Relaxed structures: GeS2

One point defect at a time was put into GeS2: Ge-on-S antisite; Ge vacancy; O interstitial. The perfect cell has 24 atoms. Its lattice was held, and the atoms relaxed.

A neutral Ge-on-S antisite in GeS2 (P42/nmc), 24-atom cell, relaxed in PBE+D3(BJ) (GPAW):
24
Lattice="0 6.9791 0 -6.9791 0 0 3.4895 3.4895 10.8292" pbc="T T T"
Ge -5.303 1.654 0.158
Ge -1.682 1.654 0.158
S -5.194 3.476 1.428
S -1.791 3.476 1.428
S -5.308 6.923 1.565
S -1.677 6.923 1.565
S -3.492 1.768 3.946
S -0.003 5.232 3.95
S -3.492 5.313 3.936
S -0.003 1.747 3.954
Ge -3.492 3.545 5.323
Ge -0.003 3.494 5.372
Ge -3.492 7.029 5.401
Ge -0.003 6.981 5.376
S -1.769 3.52 6.775
S 1.763 3.52 6.775
S -1.735 6.994 6.824
S 1.729 6.994 6.824
Ge -0.003 9.275 9.022
S -0.003 4.797 9.528
S -3.492 5.147 9.483
S -3.492 8.611 9.476
Ge -1.706 8.755 10.805
Ge 1.7 8.755 10.805

A neutral Ge vacancy in GeS2 (P42/nmc), 24-atom cell, relaxed in PBE+D3(BJ) (GPAW):
23
Lattice="0 6.9791 0 -6.9791 0 0 3.4895 3.4895 10.8292" pbc="T T T"
S -5.247 3.49 1.323
S -1.762 3.49 1.323
S -5.261 7.005 1.326
S -1.748 7.005 1.326
S -0.015 4.388 3.82
S -3.505 1.954 3.975
S -3.505 5.367 3.961
Ge -3.505 7.138 5.307
Ge -3.505 3.677 5.477
S -0.015 7.878 5.491
Ge -0.015 3.497 5.693
S -1.623 7.225 6.709
S 1.593 7.225 6.709
S -1.844 3.662 7.002
S 1.814 3.662 7.002
S -0.015 5.244 9.276
S -3.505 5.269 9.291
S -3.505 8.752 9.316
S -0.015 8.755 9.315
Ge -1.75 5.254 10.715
Ge 1.72 5.254 10.715
Ge -1.762 8.733 10.743
Ge 1.732 8.733 10.743

A neutral O interstitial in GeS2 (P42/nmc), 24-atom cell, relaxed in PBE+D3(BJ) (GPAW):
25
Lattice="0 6.9791 0 -6.9791 0 0 3.4895 3.4895 10.8292" pbc="T T T"
Ge -1.786 1.752 0.012
Ge -5.268 1.767 0.05
Ge -1.724 5.236 0.064
Ge -5.208 5.263 0.074
S -5.259 3.51 1.487
S -1.766 3.469 1.461
S -5.223 7.014 1.487
S -1.738 7.002 1.461
S -0.63 5.354 3.938
S -3.537 1.667 4.006
S -3.414 5.098 4.022
S -0.041 1.924 4.05
O 0.852 6.019 4.387
Ge -0.472 3.629 5.418
Ge -3.209 6.923 5.43
Ge -3.816 3.401 5.456
Ge 0.413 7.353 5.58
S 1.345 3.767 6.766
S -1.403 6.863 6.817
S -2.129 3.365 6.936
S 2.161 7.266 6.986
S -3.516 5.245 9.439
S -0.053 5.251 9.429
S -3.458 8.74 9.482
S 0.024 8.745 9.466
